Monoclinic Bi3AsS2Se4 from first principles

Bi3AsS2Se4 was derived from Sb2SSe2 (R-3m) by replacing 25% of the Sb by As in an ordered pattern, then replacing Sb by Bi.

Structure relaxed by r2SCAN+D3(BJ) in our DFT code. Relaxed separately: the hybrid HSE06+D3(BJ) (our DFT code) and rVV10 (our DFT code).

Computing times, on virtual CPUs of a shared AMD EPYC server
Method | k-points | One run
r2SCAN+D3(BJ) (our DFT code) | 6×4×6 | 2.1 min on 1 CPU
rVV10 (our DFT code) | 6×4×6 | 85 s on 1 CPU
r2SCAN+SOC (our DFT code) | 6×4×6 | 2.5 min on 4 CPUs
HSEsol (VASP) | 3×2×3 | not given
HSE06+D3(BJ) (our DFT code) | 4×3×4 | 2.1 min on 2 CPUs
One run is the wall time to compute the 10-atom cell from scratch, at fixed geometry with those k-points, plus any analysis of its bands, orbitals and charges, which differs between methods. Semilocal runs correct the energies, forces and stresses of HSE06+D3(BJ) (our DFT code) for a coarse k-mesh, and a single run's time leaves them out.

Spin-orbit coupling is left out of the properties listed below, though the crystal holds Bi. The formation energy's elemental references include the S8 molecule. HSE06+D3(BJ) (our DFT code): In tests on layered crystals, this functional made a layer's own lattice about 1% too small, and put the layers about 3% too close. The HSE06+D3(BJ) k-mesh is coarse, which can put its gap about 0.05 eV off.

The crystal is monoclinic (Cm). Its primitive cell in POSCAR format:
Bi3AsS2Se4
1.0
-3.9945 0 0
0 -7.0123 0.0093
1.9972 1.1559 9.5822
S Se As Bi
2 4 1 3
Direct
0.0016 0.0081 0.0032
0.5039 0.4977 0.0079
0.3223 0.1069 0.6446
0.8229 0.61 0.6458
0.1739 0.4205 0.3478
0.6695 0.8601 0.339
0.1023 0.6867 0.2047
0.5891 0.2008 0.1783
0.4051 0.8037 0.8102
0.9093 0.3054 0.8185

Band gap (eV): r2SCAN+D3(BJ) gives 0.63, HSE06+D3(BJ) gives 0.58, rVV10 gives 0.26
Formation energy (eV/atom): r2SCAN+D3(BJ) gives −0.367, HSE06+D3(BJ) gives −0.355, rVV10 gives −0.349
Volume per atom (Å³): r2SCAN+D3(BJ) gives 26.84, HSE06+D3(BJ) gives 25.17, rVV10 gives 27.62
Bulk modulus (GPa): rVV10 gives 36

In r2SCAN+D3(BJ) the valence edge is mainly Se p. BEEF-vdW in the program VASP disagrees on the volume per atom, giving 29.84 Å³.

At 0 K, r2SCAN+D3(BJ) finds a vibration that is very soft or unstable, though rVV10 finds no imaginary vibration at the zone centre.